Sn4Ge10SiC (Pm)

Sn4Ge10SiC was derived from Sn2Ge5Si (Pm; itself made from Ge by substitution) by replacing 50% of the Si by C in an ordered pattern.

Method
We optimised the atoms and lattice with plane-wave PBEsol in GPAW, keeping the symmetry. For comparison we relaxed it with the machine-learned potential PET-OMAD-S.

Computing times, on virtual CPUs of a shared server
Method | k-points | One run
PBEsol (GPAW) | 4×8×2 | 4.7 min on 8 CPUs
r2SCAN (VASP) | 4×8×2 | not given
PET-OMAD-S | n/a | under 1 s on 1 CPU
One run is the wall time to compute the 16-atom cell from scratch, at fixed geometry with those k-points, plus any analysis of its bands, orbitals and charges, which differs between methods.

A machine-learned potential finds that this structure, once disturbed, distorts and gains at least 26 meV per atom. The density of states is a broadened average over interpolated bands, and can be 20% or more from the value at the Fermi level itself. The formation energy's elemental references include diamond-cubic C.

Properties
Formation energy (eV/atom): PBEsol gives 0.237, PET-OMAD-S gives 0.221
Volume per atom (Å³): PBEsol gives 23.61, PET-OMAD-S gives 23.53
Density of states within 0.4 eV of E_F (states/eV per atom): PBEsol gives 0.16

It has no band gap in PBEsol, and the states at the Fermi level are mainly Ge p and Sn p.

Stability
At 0 K, PET-OMAD-S finds a vibration that is very soft or unstable. In PBEsol it is unstable against its elements.

Structure
The crystal is monoclinic, Pm (No. 6), with a = 7.018 Å, b = 4.023 Å, c = 13.380 Å, β = 90.4°. Its sites are C 1b (0.523, 1/2, 0.5981); Si 1a (0.633, 0, 0.6362); Ge 1a (0.006, 0, 0.4050), 1a (0.980, 0, 0.5849), 1a (0.973, 0, 0.9101), 1a (0.990, 0, 0.0957), 1a (0.333, 0, 0.3501), 1a (0.327, 0, 0.1626), 1b (0.500, 1/2, 0.1059), 1b (0.847, 1/2, 0.3451), 1a (0.666, 0, 0.8213), 1b (0.832, 1/2, 0.1628); Sn 1b (0.205, 1/2, 0.6372), 1b (0.155, 1/2, 0.8418), 1b (0.514, 1/2, 0.4309), 1b (0.516, 1/2, 0.9124).